Relaxed structures: LiCdSn

The amount of Zn in LiCdSn was varied, by putting it in place of one Sn atom in cells of 36, 18 and 12 atoms. In each cell the atoms and the lattice relaxed.

Zn substituting for Sn in LiCdSn (P63/mmc), 8.33% Zn, relaxed in PBEsol (GPAW):
{"group": "P-62m", "cell": {"a": 8.269, "c": 13.112}, "sites": [["Cd", "2e", 0, 0, 0.226], ["Cd", "3f", 0, 0.333, 0], ["Cd", "3g", 0, 0.3157, 0.5], ["Cd", "4h", "1/3", "2/3", 0.2317], ["Li", "6i", 0, 0.6645, 0.1288], ["Li", "6i", 0, 0.6708, 0.3775], ["Sn", "1a", 0, 0, 0], ["Sn", "2c", "1/3", "2/3", 0], ["Sn", "2d", "1/3", "2/3", 0.5], ["Sn", "6i", 0, 0.3318, 0.2777], ["Zn", "1b", 0, 0, 0.5]]}

Zn substituting for Sn in LiCdSn (P63/mmc), 16.7% Zn, relaxed in PBEsol (GPAW):
{"group": "R32", "cell": {"a": 8.291, "c": 19.201}, "sites": [["Cd", "3b", 0, 0, 0.5], ["Cd", "6c", 0, 0, 0.1764], ["Cd", "9d", 0, 0.684, 0], ["Li", "18f", 0.0008, 0.3257, 0.0811], ["Sn", "6c", 0, 0, 0.3363], ["Sn", "9e", 0, 0.6652, 0.5], ["Zn", "3a", 0, 0, 0]]}

Zn substituting for Sn in LiCdSn (P63/mmc), 25% Zn, relaxed in PBEsol (GPAW) (doubtful):
12
Lattice="4.7178 0 0 -2.3589 4.0858 0 0 0 13.0532" pbc="T T T"
Li 0 0 0.075
Zn 2.359 1.362 1.632
Cd 0 2.724 1.632
Li 0 0 3.188
Sn 0 2.724 4.459
Cd 2.359 1.362 5.165
Li 0 0 6.464
Sn 2.359 1.362 8.158
Cd 0 2.724 8.158
Li 0 0 9.852
Cd 2.359 1.362 11.151
Sn 0 2.724 11.858
